RuRhNi2 (I-4m2)

The starting structure is a calculated one from the Alexandria database (agm003183591).

How was it computed?
We optimised the atoms and lattice with plane-wave r2SCAN in our DFT code, keeping the symmetry. We then ran the hybrid HSE06 (our DFT code) on the result. For comparison we relaxed it with PBEsol (our DFT code) and the machine-learned potential PET-OMat-S.

Computing times, on virtual CPUs of a shared Intel Xeon server
Method | k-points | One run
r2SCAN (our DFT code) | 14×14×14 | 3.1 min on 1 CPU
r2SCAN (VASP) | 14×14×14 | not given
PBEsol (our DFT code) | 14×14×14 | 2.3 min on 1 CPU
mTASK (VASP) | 14×14×14 | not given
r2SCAN+rVV10 (our DFT code) | 14×14×14 | 1.7 min on 1 CPU
HSE06 (our DFT code) | 13×13×13 | 84 s on 12 CPUs
HSE12s (our DFT code) | 13×13×13 | 94 s on 12 CPUs
PET-OMat-S | n/a | under 1 s on 1 CPU
One run is the wall time to compute the 4-atom cell from scratch, at fixed geometry with those k-points, plus any analysis of its bands, orbitals and charges, which differs between methods.

The properties listed below are for a state with no moment on Ni. The Fermi velocity is from interpolated bands, which at times puts it 10 to 20% too low. HSE06 tends to make a metal's bands too wide and its moments too large, so a GGA is often nearer to measurement. The density of states is a broadened average over interpolated bands, and can be 20% or more from the value at the Fermi level itself.

Where are the atoms?
The crystal is tetragonal (I-4m2). Its primitive cell in extended XYZ format, in Å:
4
Lattice="-1.797 1.797 3.7326 1.797 -1.797 3.7326 1.797 1.797 -3.7326" pbc="T T T"
Ni 0 0 0
Ni 1.797 0 1.866
Ru 0 0 3.733
Rh 0 1.797 1.866

What is known of its stability?
At 0 K, PBEsol finds no imaginary vibration at the zone centre. In r2SCAN it is unstable against its elements.

What does the calculation predict?
Property | r2SCAN | HSE06 | PBEsol | PET-OMat-S
Formation energy (eV/atom) | 0.068 | n/a | 0.039 | 0.042
Volume per atom (Å³) | 12.05 | n/a | 11.92 | 12.35
Bulk modulus (GPa) | n/a | n/a | 280 | 241
Density of states at E_F (states/eV per atom) | 1.02 | 0.68 | 1.06 | n/a
Shear modulus (GPa) | n/a | n/a | 141 | 108
Debye temperature from elasticity (K) | n/a | n/a | 515 | 454
Highest phonon at Γ (cm⁻¹) | n/a | n/a | 268 | 253
Mean Fermi velocity (10⁵ m/s) | 3.5 | 4.9 | 3.4 | n/a

It has no band gap in r2SCAN, and the states at the Fermi level are mainly Ni d and Ru d. It has none in HSE06 or HSE12s either.